Relaxed structures: HfTiC2

Films of HfTiC2 with (11-20) faces were cut to different thicknesses. Each has the bulk's composition, and bare surfaces. Indices refer to the conventional cell of the ordered crystal (R-3m). On the cubic axes of the simpler crystal in which Ti and Hf aren't told apart, (11-20) is of the type {110}. The in-plane lattice was held at the bulk's, and all atoms relaxed.

The (11-20) surface of HfTiC2 (R-3m), 4.8 Å film, relaxed in PBE (VASP):
12
Lattice="5.4962 0.0002 0 -1.8489 5.2023 0 0 0 16.189" pbc="T T F"
C 0.806 1.308 6.527
C 2.841 3.895 6.527
Hf 2.748 0 6.553
Ti -0.924 2.601 6.693
Ti 0 0 8.094
C 3.677 1.268 8.094
Hf 1.824 2.601 8.094
C -0.029 3.934 8.094
Ti -0.924 2.601 9.496
Hf 2.748 0 9.636
C 0.806 1.308 9.662
C 2.841 3.895 9.662

The (11-20) surface of HfTiC2 (R-3m), 6.4 Å film, relaxed in PBE (VASP):
16
Lattice="5.4962 0.0002 0 -1.8489 5.2023 0 0 0 17.7834" pbc="T T F"
Hf 2.748 0 6.551
C 0.795 1.314 6.59
C 2.852 3.889 6.59
Ti -0.924 2.601 6.765
Ti 0 0 7.926
C 3.678 1.27 7.997
Hf 1.824 2.601 8.031
C -0.03 3.932 7.997
Hf 2.748 0 9.752
C 0.894 1.331 9.786
C 2.753 3.871 9.786
Ti -0.924 2.601 9.858
Ti 0 0 11.018
C 3.777 1.287 11.194
Hf 1.824 2.601 11.233
C -0.13 3.915 11.194

The (11-20) surface of HfTiC2 (R-3m), 8.0 Å film, relaxed in PBE (VASP):
20
Lattice="5.4962 0.0002 0 -1.8489 5.2023 0 0 0 19.3779" pbc="T T F"
C 0.796 1.304 6.531
C 2.852 3.899 6.531
Hf 2.748 0 6.565
Ti -0.924 2.601 6.73
C 3.693 1.291 8.042
C -0.045 3.911 8.042
Ti 0 0 8.07
Hf 1.824 2.601 8.068
Hf 2.748 0 9.689
C 0.854 1.292 9.689
Ti -0.924 2.601 9.689
C 2.793 3.91 9.689
Ti 0 0 11.308
C 3.693 1.291 11.336
Hf 1.824 2.601 11.31
C -0.045 3.911 11.336
Ti -0.924 2.601 12.648
Hf 2.748 0 12.813
C 0.796 1.304 12.847
C 2.852 3.899 12.847

The (11-20) surface of HfTiC2 (R-3m), 9.6 Å film, relaxed in PBE (VASP):
24
Lattice="5.4962 0.0002 0 -1.8489 5.2023 0 0 0 20.9724" pbc="T T F"
Hf 2.748 0 6.565
C 0.785 1.317 6.56
C 2.863 3.886 6.56
Ti -0.924 2.601 6.753
Ti 0 0 8.028
C 3.681 1.279 8.025
C -0.034 3.923 8.025
Hf 1.824 2.601 8.052
Hf 2.748 0 9.712
C 0.85 1.284 9.715
C 2.798 3.918 9.715
Ti -0.924 2.601 9.792
Ti 0 0 11.181
C 3.722 1.317 11.258
Hf 1.824 2.601 11.261
C -0.075 3.885 11.258
Hf 2.748 0 12.92
C 0.891 1.322 12.947
Ti -0.924 2.601 12.944
C 2.757 3.88 12.947
Ti 0 0 14.22
C 3.787 1.285 14.412
Hf 1.824 2.601 14.408
C -0.14 3.918 14.412
